Computed properties of BaAg2 (P6/mmm)

The starting structure is Crystallography Open Database 2009180.

How was it computed?
Structure relaxed by PBEsol in the program VASP. Relaxed separately: the hybrid HSE06 (VASP), the machine-learned potential PET-OMAD-S and r2SCAN (VASP).

Computing times, on virtual CPUs of a shared Intel Xeon server
Method | k-points | One run
PBEsol (VASP) | 9×9×9 | 1.8 min on 1 CPU
r2SCAN (VASP) | 9×9×9 | 1.7 min on 1 CPU
HSE06 (VASP) | 8×8×8 | 5.2 min on 16 CPUs
RPA@r2SCAN (VASP) | n/a | 48 min on 16 CPUs
PET-OMAD-S | n/a | under 1 s on 1 CPU
One run is the wall time to compute the 3-atom cell from scratch, at fixed geometry with those k-points, plus any analysis of its bands, orbitals and charges, which differs between methods. HSE06 (VASP) takes its exact exchange from every second k-point along each axis. The RPA's time for a cell covers about twenty starts of its program, on the primitive cell and several k-meshes, which count as one run.

The Fermi velocity is from interpolated bands, which at times puts it 10 to 20% too low. HSE06 tends to make a metal's bands too wide and its moments too large, so a GGA is often nearer to measurement. The density of states is a broadened average over interpolated bands, and can be 20% or more from the value at the Fermi level itself.

Where are the atoms?
{"space_group": "P6/mmm (No. 191)", "abc_angstrom": [4.798, 4.798, 4.247], "angles": [90, 90, 120], "sites": [["Ag", "2c", 0.3333, 0.6667, 0], ["Ba", "1b", 0, 0, 0.5]]}

What is known of its stability?
At 0 K, PBEsol finds no imaginary vibration at the zone centre. The RPA's numerical error is about 5 meV per atom in a crystal with a clear gap and 15 in one without, or at times three times that, so it doesn't resolve smaller differences. In RPA@r2SCAN (VASP), at the PBEsol geometry and so with some strain energy, this crystal's formation energy from the elements is −0.257 eV/atom.

What does the calculation predict?
Property | PBEsol | HSE06 | PET-OMAD-S | r2SCAN
Formation energy (eV/atom) | −0.243 | −0.285 | −0.209 | −0.296
Volume per atom (Å³) | 28.22 | 30.58 | 28.41 | 29.70
Bulk modulus (GPa) | 39 | n/a | 34 | 37
Density of states at E_F (states/eV per atom) | 0.41 | 0.30 | n/a | 0.38
Shear modulus (GPa) | 17 | n/a | 15 | 16
Debye temperature from elasticity (K) | 169 | n/a | 162 | 167
Highest phonon at Γ (cm⁻¹) | 134 | n/a | 133 | 127
Mean Fermi velocity (10⁵ m/s) | 5.7 | 8.1 | n/a | 6.1

It has no band gap in PBEsol. It has none in HSE06 either.